Relaxed structures: Sc3Cu2Al7

In Sc3Cu2Al7, one Al atom in 21 (6-fold site) was replaced by Si, Ge or Sn. All runs used one cell of 36 atoms, in which the atoms and the lattice relaxed.

Sc3Cu2Al7 (C2/m), relaxed in HISS:
{"group": "C2/m", "cell": {"a": 9.211, "b": 5.313, "c": 8.794, "beta": 110.47}, "sites": [["Al", "2d", 0, 0.5, 0.5], ["Al", "4i", 0.0835, 0.5, 0.2409], ["Al", "8j", 0.1713, 0.2453, 0.759], ["Cu", "4i", 0.1652, 0.5, 0.995], ["Sc", "2a", 0, 0, 0], ["Sc", "4i", 0.1428, 0, 0.4286]]}

Sc3Cu2Al7 (C2/m), relaxed in HSE06:
{"group": "C2/m", "cell": {"a": 9.23, "b": 5.324, "c": 8.812, "beta": 110.47}, "sites": [["Al", "2d", 0, 0.5, 0.5], ["Al", "4i", 0.0835, 0.5, 0.2409], ["Al", "8j", 0.1713, 0.2452, 0.759], ["Cu", "4i", 0.1652, 0.5, 0.9949], ["Sc", "2a", 0, 0, 0], ["Sc", "4i", 0.1428, 0, 0.4285]]}

Si substituting for Al (6-fold site) in Sc3Cu2Al7 (C2/m), 1 in 21, relaxed in r2SCAN:
{"group": "C2/m", "cell": {"a": 9.17, "b": 15.885, "c": 8.767, "beta": 110.45}, "sites": [["Al", "4h", 0, 0.1666, 0.5], ["Al", "4i", 0.0824, 0.5, 0.2407], ["Al", "8j", 0.0836, 0.1665, 0.2407], ["Al", "8j", 0.171, 0.4155, 0.7595], ["Al", "8j", 0.1711, 0.2517, 0.7595], ["Al", "8j", 0.1719, 0.0819, 0.76], ["Cu", "4i", 0.1644, 0.5, 0.9944], ["Cu", "8j", 0.1646, 0.167, 0.9951], ["Sc", "2a", 0, 0, 0], ["Sc", "4g", 0, 0.3335, 0], ["Sc", "4i", 0.1452, 0, 0.4296], ["Sc", "8j", 0.1423, 0.3343, 0.4295], ["Si", "2d", 0, 0.5, 0.5]]}

Si substituting for Al (6-fold site) in Sc3Cu2Al7 (C2/m), 1 in 21, relaxed in PBEsol:
{"group": "C2/m", "cell": {"a": 9.141, "b": 15.833, "c": 8.735, "beta": 110.46}, "sites": [["Al", "4h", 0, 0.1666, 0.5], ["Al", "4i", 0.0827, 0.5, 0.2411], ["Al", "8j", 0.0837, 0.1665, 0.2409], ["Al", "8j", 0.171, 0.4155, 0.7593], ["Al", "8j", 0.1712, 0.2518, 0.7594], ["Al", "8j", 0.1718, 0.0818, 0.76], ["Cu", "4i", 0.1643, 0.5, 0.9943], ["Cu", "8j", 0.1646, 0.167, 0.995], ["Sc", "2a", 0, 0, 0], ["Sc", "4g", 0, 0.3334, 0], ["Sc", "4i", 0.1455, 0, 0.4298], ["Sc", "8j", 0.1422, 0.3344, 0.4296], ["Si", "2d", 0, 0.5, 0.5]]}

Si substituting for Al (6-fold site) in Sc3Cu2Al7 (C2/m), 1 in 21, relaxed in HISS:
{"group": "C2/m", "cell": {"a": 9.176, "b": 15.894, "c": 8.776, "beta": 110.46}, "sites": [["Al", "4h", 0, 0.1666, 0.5], ["Al", "4i", 0.083, 0.5, 0.2423], ["Al", "8j", 0.0844, 0.1664, 0.2424], ["Al", "8j", 0.1706, 0.4155, 0.7579], ["Al", "8j", 0.1707, 0.2519, 0.7578], ["Al", "8j", 0.1716, 0.0818, 0.7584], ["Cu", "4i", 0.1644, 0.5, 0.9936], ["Cu", "8j", 0.1642, 0.1671, 0.9943], ["Sc", "2a", 0, 0, 0], ["Sc", "4g", 0, 0.3337, 0], ["Sc", "4i", 0.1451, 0, 0.4295], ["Sc", "8j", 0.1422, 0.3343, 0.4293], ["Si", "2d", 0, 0.5, 0.5]]}

Si substituting for Al (6-fold site) in Sc3Cu2Al7 (C2/m), 1 in 21, relaxed in HSE06:
{"group": "C2/m", "cell": {"a": 9.197, "b": 15.93, "c": 8.795, "beta": 110.46}, "sites": [["Al", "4h", 0, 0.1666, 0.5], ["Al", "4i", 0.0831, 0.5, 0.2422], ["Al", "8j", 0.0844, 0.1664, 0.2424], ["Al", "8j", 0.1707, 0.4154, 0.758], ["Al", "8j", 0.1708, 0.2519, 0.7579], ["Al", "8j", 0.1716, 0.0818, 0.7584], ["Cu", "4i", 0.1643, 0.5, 0.9938], ["Cu", "8j", 0.1642, 0.167, 0.9943], ["Sc", "2a", 0, 0, 0], ["Sc", "4g", 0, 0.3336, 0], ["Sc", "4i", 0.1451, 0, 0.4293], ["Sc", "8j", 0.1421, 0.3343, 0.4291], ["Si", "2d", 0, 0.5, 0.5]]}

Ge substituting for Al (6-fold site) in Sc3Cu2Al7 (C2/m), 1 in 21, relaxed in r2SCAN:
{"group": "C2/m", "cell": {"a": 9.181, "b": 15.902, "c": 8.79, "beta": 110.43}, "sites": [["Al", "4h", 0, 0.1666, 0.5], ["Al", "4i", 0.0814, 0.5, 0.2359], ["Al", "8j", 0.0839, 0.1666, 0.2414], ["Al", "8j", 0.1709, 0.2518, 0.759], ["Al", "8j", 0.1717, 0.082, 0.7599], ["Al", "8j", 0.1729, 0.4151, 0.7635], ["Cu", "4i", 0.1674, 0.5, 0.9953], ["Cu", "8j", 0.163, 0.1681, 0.9944], ["Ge", "2d", 0, 0.5, 0.5], ["Sc", "2a", 0, 0, 0], ["Sc", "4g", 0, 0.3338, 0], ["Sc", "4i", 0.1443, 0, 0.4293], ["Sc", "8j", 0.1426, 0.334, 0.4293]]}

Ge substituting for Al (6-fold site) in Sc3Cu2Al7 (C2/m), 1 in 21, relaxed in PBEsol:
{"group": "C2/m", "cell": {"a": 9.151, "b": 15.85, "c": 8.758, "beta": 110.44}, "sites": [["Al", "4h", 0, 0.1666, 0.5], ["Al", "4i", 0.0816, 0.5, 0.2363], ["Al", "8j", 0.084, 0.1666, 0.2416], ["Al", "8j", 0.171, 0.2518, 0.7588], ["Al", "8j", 0.1716, 0.082, 0.7598], ["Al", "8j", 0.1729, 0.415, 0.7632], ["Cu", "4i", 0.1673, 0.5, 0.9952], ["Cu", "8j", 0.163, 0.1681, 0.9943], ["Ge", "2d", 0, 0.5, 0.5], ["Sc", "2a", 0, 0, 0], ["Sc", "4g", 0, 0.3338, 0], ["Sc", "4i", 0.1445, 0, 0.4294], ["Sc", "8j", 0.1426, 0.3341, 0.4294]]}

Ge substituting for Al (6-fold site) in Sc3Cu2Al7 (C2/m), 1 in 21, relaxed in HISS:
{"group": "C2/m", "cell": {"a": 9.188, "b": 15.913, "c": 8.798, "beta": 110.45}, "sites": [["Al", "4h", 0, 0.1666, 0.5], ["Al", "4i", 0.082, 0.5, 0.2376], ["Al", "8j", 0.0847, 0.1665, 0.2431], ["Al", "8j", 0.1705, 0.252, 0.7573], ["Al", "8j", 0.1715, 0.0819, 0.7582], ["Al", "8j", 0.1724, 0.415, 0.7618], ["Cu", "4i", 0.1672, 0.5, 0.9945], ["Cu", "8j", 0.1628, 0.1681, 0.9935], ["Ge", "2d", 0, 0.5, 0.5], ["Sc", "2a", 0, 0, 0], ["Sc", "4g", 0, 0.3341, 0], ["Sc", "4i", 0.1442, 0, 0.4291], ["Sc", "8j", 0.1425, 0.334, 0.4291]]}

Ge substituting for Al (6-fold site) in Sc3Cu2Al7 (C2/m), 1 in 21, relaxed in HSE06:
{"group": "C2/m", "cell": {"a": 9.208, "b": 15.948, "c": 8.818, "beta": 110.44}, "sites": [["Al", "4h", 0, 0.1666, 0.5], ["Al", "4i", 0.0821, 0.5, 0.2376], ["Al", "8j", 0.0847, 0.1665, 0.243], ["Al", "8j", 0.1706, 0.2519, 0.7574], ["Al", "8j", 0.1713, 0.0819, 0.7582], ["Al", "8j", 0.1725, 0.415, 0.7621], ["Cu", "4i", 0.1671, 0.5, 0.9947], ["Cu", "8j", 0.1628, 0.1681, 0.9936], ["Ge", "2d", 0, 0.5, 0.5], ["Sc", "2a", 0, 0, 0], ["Sc", "4g", 0, 0.334, 0], ["Sc", "4i", 0.1442, 0, 0.4289], ["Sc", "8j", 0.1424, 0.334, 0.4289]]}

Sn substituting for Al (6-fold site) in Sc3Cu2Al7 (C2/m), 1 in 21, relaxed in r2SCAN:
{"group": "C2/m", "cell": {"a": 9.216, "b": 15.964, "c": 8.85, "beta": 110.38}, "sites": [["Al", "4h", 0, 0.1667, 0.5], ["Al", "4i", 0.0789, 0.5, 0.2249], ["Al", "8j", 0.0838, 0.1671, 0.2422], ["Al", "8j", 0.171, 0.0823, 0.7599], ["Al", "8j", 0.1713, 0.2514, 0.7586], ["Al", "8j", 0.1771, 0.4137, 0.7718], ["Cu", "4i", 0.1747, 0.5, 0.9975], ["Cu", "8j", 0.1602, 0.17, 0.9933], ["Sc", "2a", 0, 0, 0], ["Sc", "4g", 0, 0.3341, 0], ["Sc", "4i", 0.1412, 0, 0.428], ["Sc", "8j", 0.1435, 0.333, 0.4283], ["Sn", "2d", 0, 0.5, 0.5]]}

Sn substituting for Al (6-fold site) in Sc3Cu2Al7 (C2/m), 1 in 21, relaxed in PBEsol:
{"group": "C2/m", "cell": {"a": 9.184, "b": 15.909, "c": 8.819, "beta": 110.37}, "sites": [["Al", "4h", 0, 0.1667, 0.5], ["Al", "4i", 0.0786, 0.5, 0.2243], ["Al", "8j", 0.084, 0.1671, 0.2426], ["Al", "8j", 0.1709, 0.0823, 0.7597], ["Al", "8j", 0.1714, 0.2514, 0.7584], ["Al", "8j", 0.1771, 0.4137, 0.7716], ["Cu", "4i", 0.1756, 0.5, 0.9975], ["Cu", "8j", 0.1598, 0.1702, 0.9932], ["Sc", "2a", 0, 0, 0], ["Sc", "4g", 0, 0.3341, 0], ["Sc", "4i", 0.1415, 0, 0.4282], ["Sc", "8j", 0.1435, 0.3331, 0.4284], ["Sn", "2d", 0, 0.5, 0.5]]}

Sn substituting for Al (6-fold site) in Sc3Cu2Al7 (C2/m), 1 in 21, relaxed in HISS:
{"group": "C2/m", "cell": {"a": 9.223, "b": 15.973, "c": 8.857, "beta": 110.4}, "sites": [["Al", "4h", 0, 0.1667, 0.5], ["Al", "4i", 0.0798, 0.5, 0.2269], ["Al", "8j", 0.0846, 0.167, 0.2438], ["Al", "8j", 0.1708, 0.0822, 0.7582], ["Al", "8j", 0.1709, 0.2516, 0.7569], ["Al", "8j", 0.1767, 0.4137, 0.7703], ["Cu", "4i", 0.174, 0.5, 0.9968], ["Cu", "8j", 0.1601, 0.1699, 0.9925], ["Sc", "2a", 0, 0, 0], ["Sc", "4g", 0, 0.3345, 0], ["Sc", "4i", 0.1412, 0, 0.4277], ["Sc", "8j", 0.1434, 0.333, 0.4281], ["Sn", "2d", 0, 0.5, 0.5]]}

Sn substituting for Al (6-fold site) in Sc3Cu2Al7 (C2/m), 1 in 21, relaxed in HSE06:
{"group": "C2/m", "cell": {"a": 9.243, "b": 16.007, "c": 8.878, "beta": 110.4}, "sites": [["Al", "4h", 0, 0.1667, 0.5], ["Al", "4i", 0.0797, 0.5, 0.2266], ["Al", "8j", 0.0846, 0.167, 0.2439], ["Al", "8j", 0.1707, 0.0822, 0.7582], ["Al", "8j", 0.171, 0.2515, 0.7569], ["Al", "8j", 0.1768, 0.4136, 0.7706], ["Cu", "4i", 0.1741, 0.5, 0.9969], ["Cu", "8j", 0.16, 0.17, 0.9925], ["Sc", "2a", 0, 0, 0], ["Sc", "4g", 0, 0.3344, 0], ["Sc", "4i", 0.1412, 0, 0.4275], ["Sc", "8j", 0.1433, 0.333, 0.4279], ["Sn", "2d", 0, 0.5, 0.5]]}
